Relaxed structures from a DFT study of interstitial P in Al2O3 (R-3c)

They can include metastable forms, forms that only their symmetry keeps from distorting, and reference structures, such as a clean host or a free molecule. Many lattices were held, and may come from another functional.

A supercell with the defect (32 Al, 48 O and 1 P atoms, charge +3), relaxed in r2SCAN:
81
Lattice="-4.7539 -8.2341 0 -9.5079 0 0 -4.7539 -2.7447 -8.6536" pbc="T T T"
Al -14.234 -8.161 -8.418
Al -9.509 -8.234 -8.398
Al -7.085 -4.178 -8.418
Al -11.963 -4.127 -8.418
Al -9.509 -2.744 -8.091
O -13.265 -9.506 -7.684
O -8.733 -4.344 -7.683
O -11.283 -2.616 -7.683
O -8.617 -9.602 -7.571
O -15.888 -8.341 -7.599
O -11.14 -8.322 -7.571
O -8.771 -6.776 -7.571
O -10.98 -5.471 -7.6
O -6.413 -2.654 -7.6
O -13.526 -6.734 -7.532
O -6.204 -5.504 -7.533
O -13.552 -4.226 -7.533
Al -7.123 -6.882 -6.717
Al -11.873 -6.844 -6.717
Al -4.777 -2.743 -6.717
Al -16.691 -9.606 -6.298
Al -11.86 -9.562 -6.298
Al -9.484 -5.534 -6.298
Al -14.263 -5.489 -6.114
P -9.508 -2.745 -5.871
O -10.247 -9.728 -5.424
O -12.629 -8.138 -5.406
O -7.847 -8.128 -5.424
O -15.18 -6.893 -5.374
O -10.433 -6.848 -5.424
O -12.588 -5.583 -5.374
O -7.864 -5.583 -5.405
O -5.513 -3.994 -5.375
O -12.788 -2.751 -5.405
O -15.066 -9.727 -5.306
O -10.194 -4.068 -5.308
O -8.021 -2.677 -5.306
Al -9.509 -8.234 -4.657
Al -14.246 -8.252 -4.504
Al -11.879 -4.093 -4.504
Al -7.156 -4.124 -4.504
Al -7.114 -6.871 -4.091
Al -11.888 -6.841 -4.091
Al -4.772 -2.756 -4.091
O -10.957 -8.216 -3.273
O -8.77 -6.989 -3.272
O -4.047 -1.261 -3.273
O -6.233 -8.239 -3.189
O -13.534 -6.971 -3.24
O -11.143 -5.393 -3.189
O -6.404 -5.377 -3.241
O -8.573 -4.129 -3.181
O -3.835 -4.117 -3.241
O -11.176 -2.863 -3.18
O -6.396 -2.834 -3.188
O -8.779 -1.24 -3.18
Al -9.508 -2.744 -2.557
Al -9.469 -5.548 -2.43
Al -4.755 -5.489 -2.418
Al -2.449 -1.377 -2.43
Al -7.101 -1.308 -2.43
Al -9.509 -8.234 -2.089
Al -14.259 -8.178 -1.913
Al -11.936 -4.141 -1.913
Al -7.086 -4.148 -1.913
O -12.623 -8.356 -1.105
O -5.48 -6.742 -1.081
O -12.817 -5.491 -1.081
O -8.056 -5.476 -1.105
O -5.477 -4.238 -1.081
O -10.191 -4.128 -1.141
O -7.974 -2.645 -1.143
O -3.094 -2.638 -1.106
O -10.364 -1.464 -1.142
O -7.948 -8.344 -1.013
O -10.195 -6.83 -1.013
O -5.63 -1.297 -1.013
Al -11.95 -6.853 -0.265
Al -7.093 -6.811 -0.265
Al -4.731 -2.804 -0.265
Al -9.509 -2.744 -0.013

A supercell with the defect (64 Al, 96 O and 1 P atoms, charge +3), relaxed in r2SCAN:
161
Lattice="9.5079 -5.4894 -4.3268 0 10.9788 -4.3268 9.5079 5.4894 4.3268" pbc="T T T"
O 10.236 4.005 -7.568
O 7.851 5.609 -7.568
Al 9.512 5.492 -6.727
Al 11.884 6.85 -6.253
Al 7.172 6.904 -6.299
Al 9.493 2.759 -6.241
O 11.15 0.129 -5.379
O 8.581 1.382 -5.408
O 11.178 2.624 -5.403
O 6.393 2.664 -5.413
O 8.76 4.233 -5.396
O 13.532 4.228 -5.396
O 10.962 5.487 -5.407
O 8.777 6.75 -5.411
O 13.532 6.745 -5.42
O 6.381 8.32 -5.413
O 11.175 8.347 -5.415
O 3.838 9.586 -5.396
O 6.238 5.552 -5.308
O 3.957 6.742 -5.308
O 13.421 9.681 -5.303
Al 9.484 0.002 -4.569
Al 11.883 4.124 -4.564
Al 9.491 8.226 -4.57
Al 14.315 8.164 -4.599
Al 7.126 4.108 -4.505
Al 4.764 8.233 -4.505
Al 9.524 -2.736 -4.089
Al 7.13 1.368 -4.095
Al 11.831 1.369 -4.07
Al 9.511 5.482 -4.082
Al 14.262 5.47 -4.089
Al 11.817 9.549 -4.094
Al 2.381 9.611 -4.082
Al 7.135 9.606 -4.095
Al 16.722 9.575 -4.094
Al 14.262 10.978 -3.765
O 15.064 9.374 -3.355
O 12.472 11.086 -3.355
O 7.886 -2.83 -3.254
O 10.223 -1.257 -3.262
O 8.043 0.002 -3.251
O 15.194 4.125 -3.262
O 15 6.936 -3.254
O 8.059 8.242 -3.25
O 7.861 11.08 -3.251
O 10.44 -4.109 -3.242
O 5.483 -1.237 -3.25
O 12.805 0.004 -3.236
O 5.486 1.25 -3.25
O 10.216 1.262 -3.244
O 14.995 1.259 -3.236
O 7.855 2.846 -3.234
O 12.641 2.809 -3.246
O 3.094 2.857 -3.221
O 5.683 4.077 -3.179
O 10.437 4.103 -3.248
O 3.067 5.39 -3.179
O 7.864 5.367 -3.221
O 12.615 5.364 -3.242
O 5.513 6.999 -3.179
O 10.237 6.972 -3.241
O 3.305 8.242 -3.221
O 12.818 8.236 -3.241
O 17.581 8.22 -3.25
O 5.493 9.495 -3.233
O 10.214 9.483 -3.25
O 3.112 11.103 -3.248
O 5.684 12.333 -3.245
Al 4.754 5.489 -2.589
Al 7.126 -1.359 -2.408
Al 11.831 -1.368 -2.421
Al 4.747 2.67 -2.412
Al 9.512 2.736 -2.406
Al 14.293 2.788 -2.421
Al 2.317 6.904 -2.412
Al 7.199 6.892 -2.412
Al 11.886 6.856 -2.4
Al 16.654 6.858 -2.408
Al 4.759 10.985 -2.406
Al 9.499 10.967 -2.408
Al 14.262 -0.001 -2.004
Al 14.28 8.177 -1.972
Al 11.827 12.364 -1.972
Al 4.749 -0.021 -1.914
Al 9.476 -0.003 -1.936
Al 2.307 4.119 -1.9
Al 7.164 4.054 -1.9
Al 11.876 4.123 -1.927
Al 16.653 4.145 -1.936
Al 9.529 8.239 -1.914
Al 4.792 8.293 -1.9
Al 7.15 12.324 -1.936
P 14.262 10.978 -1.549
O 4.056 4.13 -1.175
O 6.28 5.563 -1.175
O 3.927 6.772 -1.175
O 8.575 -1.382 -1.09
O 1.652 -0.113 -1.081
O 6.397 -0.123 -1.081
O 11.131 -0.131 -1.135
O 4.023 1.506 -1.076
O 8.776 1.485 -1.09
O 1.457 2.742 -1.07
O 6.198 2.729 -1.052
O 10.961 2.748 -1.094
O 15.715 2.776 -1.135
O 8.781 4.007 -1.07
O 13.527 3.989 -1.088
O 18.291 4.008 -1.09
O 11.157 5.603 -1.081
O 15.909 5.615 -1.089
O 8.569 6.847 -1.076
O 13.343 6.863 -1.084
O 6.422 8.119 -1.052
O 11.172 8.136 -1.069
O 8.792 9.717 -1.081
O 6.211 10.974 -1.09
O 10.996 10.971 -1.086
O 8.794 12.233 -1.089
O 6.433 13.821 -1.135
O 11.158 13.832 -1.084
O 15.806 -0.081 -0.977
O 13.559 1.376 -0.977
O 13.575 9.661 -0.981
Al 11.798 1.36 -0.272
Al 16.673 1.453 -0.272
Al 7.141 1.349 -0.242
Al 2.372 1.366 -0.237
Al 9.516 5.487 -0.237
Al 14.264 5.507 -0.243
Al 7.146 9.626 -0.242
Al 11.88 9.614 -0.178
Al 9.524 13.712 -0.243
Al 4.754 5.489 -0.099
Al 9.492 2.753 0.237
Al 14.248 2.831 0.232
Al 11.879 6.862 0.244
Al 9.506 10.981 0.232
Al 4.783 2.698 0.256
Al 7.156 6.909 0.256
O 15.25 1.495 0.972
O 10.393 1.381 1.073
O 7.861 2.619 1.064
O 12.61 2.621 1.086
O 3.131 2.679 1.081
O 5.479 4.225 1.091
O 10.223 4.233 1.085
O 7.999 5.488 1.081
O 12.806 5.488 1.086
O 10.221 6.749 1.079
O 7.87 8.361 1.082
O 10.423 9.614 1.093
O 7.867 10.873 1.076
O 10.226 12.463 1.077
Al 7.154 4.067 1.906
Al 11.881 4.118 1.927
Al 9.5 8.234 1.92
Al 9.518 5.493 2.4
O 8.576 4.13 3.239
O 8.785 6.973 3.233

A supercell with the defect (32 Al, 48 O and 1 P atoms, charge +3), relaxed in HSE06:
81
Lattice="-4.7509 -8.2288 0 -9.5018 0 0 -4.7509 -2.7429 -8.6486" pbc="T T T"
Al -14.223 -8.158 -8.415
Al -9.501 -8.23 -8.396
Al -7.079 -4.177 -8.415
Al -11.953 -4.125 -8.415
Al -9.501 -2.744 -8.099
O -13.256 -9.503 -7.683
O -8.727 -4.342 -7.682
O -11.273 -2.615 -7.682
O -8.609 -9.598 -7.571
O -15.876 -8.337 -7.599
O -11.131 -8.318 -7.57
O -8.763 -6.773 -7.571
O -10.972 -5.468 -7.599
O -6.408 -2.654 -7.599
O -13.515 -6.731 -7.531
O -6.198 -5.502 -7.531
O -13.541 -4.226 -7.531
Al -7.116 -6.879 -6.718
Al -11.864 -6.841 -6.718
Al -4.773 -2.742 -6.718
Al -16.679 -9.602 -6.298
Al -11.851 -9.558 -6.298
Al -9.476 -5.532 -6.298
Al -14.252 -5.487 -6.111
P -9.501 -2.745 -5.877
O -10.239 -9.724 -5.425
O -12.62 -8.134 -5.406
O -7.84 -8.125 -5.426
O -15.168 -6.891 -5.374
O -10.424 -6.845 -5.425
O -12.578 -5.581 -5.374
O -7.858 -5.581 -5.406
O -5.508 -3.993 -5.374
O -12.778 -2.751 -5.406
O -15.052 -9.726 -5.308
O -10.184 -4.062 -5.31
O -8.019 -2.677 -5.309
Al -9.501 -8.231 -4.661
Al -14.235 -8.249 -4.506
Al -11.869 -4.092 -4.505
Al -7.15 -4.122 -4.506
Al -7.107 -6.868 -4.091
Al -11.878 -6.838 -4.091
Al -4.768 -2.756 -4.091
O -10.948 -8.212 -3.276
O -8.762 -6.986 -3.275
O -4.043 -1.261 -3.276
O -6.228 -8.236 -3.191
O -13.524 -6.969 -3.242
O -11.134 -5.391 -3.191
O -6.398 -5.375 -3.243
O -8.565 -4.128 -3.181
O -3.831 -4.116 -3.243
O -11.168 -2.863 -3.18
O -6.391 -2.833 -3.19
O -8.771 -1.24 -3.18
Al -9.501 -2.744 -2.562
Al -9.461 -5.545 -2.433
Al -4.75 -5.487 -2.421
Al -2.446 -1.378 -2.433
Al -7.095 -1.309 -2.433
Al -9.501 -8.23 -2.094
Al -14.248 -8.175 -1.914
Al -11.926 -4.139 -1.914
Al -7.081 -4.147 -1.914
O -12.613 -8.353 -1.108
O -5.475 -6.739 -1.084
O -12.807 -5.489 -1.084
O -8.05 -5.474 -1.108
O -5.471 -4.236 -1.084
O -10.183 -4.127 -1.144
O -7.967 -2.645 -1.145
O -3.09 -2.637 -1.108
O -10.356 -1.465 -1.144
O -7.942 -8.34 -1.016
O -10.186 -6.829 -1.015
O -5.623 -1.296 -1.015
Al -11.94 -6.851 -0.27
Al -7.087 -6.808 -0.27
Al -4.726 -2.803 -0.27
Al -9.501 -2.744 -0.017

A supercell with the defect (32 Al, 48 O and 1 P atoms, charge +3), relaxed in PBEsol:
81
Lattice="-4.7727 -8.2666 0 -9.5455 0 0 -4.7727 -2.7555 -8.6721" pbc="T T T"
Al -9.545 -8.268 -8.416
Al -14.289 -8.195 -8.434
Al -7.111 -4.195 -8.434
Al -12.008 -4.145 -8.433
Al -9.545 -2.756 -8.144
O -13.317 -9.547 -7.695
O -8.767 -4.361 -7.694
O -11.324 -2.627 -7.693
O -8.646 -9.642 -7.591
O -15.951 -8.376 -7.622
O -11.184 -8.358 -7.59
O -13.578 -6.761 -7.55
O -8.805 -6.802 -7.591
O -11.02 -5.495 -7.623
O -6.225 -5.528 -7.55
O -13.604 -4.246 -7.55
O -6.437 -2.663 -7.622
Al -11.918 -6.873 -6.738
Al -7.15 -6.911 -6.738
Al -4.794 -2.755 -6.738
Al -16.753 -9.647 -6.31
Al -11.908 -9.603 -6.31
Al -9.52 -5.554 -6.31
Al -14.318 -5.513 -6.128
P -9.544 -2.758 -5.906
O -10.285 -9.771 -5.439
O -12.676 -8.168 -5.421
O -7.874 -8.161 -5.439
O -15.239 -6.924 -5.39
O -10.474 -6.876 -5.439
O -12.634 -5.607 -5.39
O -7.891 -5.61 -5.421
O -5.534 -4.009 -5.391
O -12.841 -2.764 -5.42
O -15.129 -9.768 -5.314
O -10.23 -4.089 -5.317
O -8.049 -2.685 -5.315
Al -9.545 -8.268 -4.679
Al -14.301 -8.287 -4.522
Al -11.924 -4.111 -4.521
Al -7.183 -4.141 -4.522
Al -11.934 -6.869 -4.101
Al -7.139 -6.899 -4.1
Al -4.789 -2.769 -4.101
O -10.997 -8.251 -3.287
O -13.587 -7.002 -3.251
O -8.804 -7.018 -3.286
O -6.428 -5.399 -3.251
O -3.847 -4.135 -3.251
O -4.061 -1.266 -3.287
O -6.256 -8.271 -3.196
O -11.188 -5.416 -3.196
O -8.601 -4.149 -3.196
O -11.223 -2.877 -3.195
O -6.418 -2.848 -3.194
O -8.811 -1.241 -3.196
Al -9.544 -2.756 -2.584
Al -9.505 -5.569 -2.441
Al -4.772 -5.513 -2.43
Al -2.456 -1.385 -2.441
Al -7.128 -1.316 -2.441
Al -9.545 -8.268 -2.104
Al -14.313 -8.213 -1.917
Al -11.982 -4.158 -1.916
Al -7.113 -4.166 -1.917
O -8.002 -2.656 -1.15
O -12.668 -8.394 -1.109
O -5.498 -6.768 -1.086
O -12.869 -5.514 -1.086
O -8.09 -5.501 -1.109
O -5.495 -4.259 -1.086
O -10.229 -4.149 -1.149
O -3.103 -2.646 -1.11
O -10.406 -1.471 -1.149
O -7.982 -8.378 -1.015
O -10.232 -6.865 -1.014
O -5.646 -1.299 -1.014
Al -11.996 -6.882 -0.27
Al -7.118 -6.839 -0.27
Al -4.748 -2.818 -0.27
Al -9.545 -2.757 -0.022
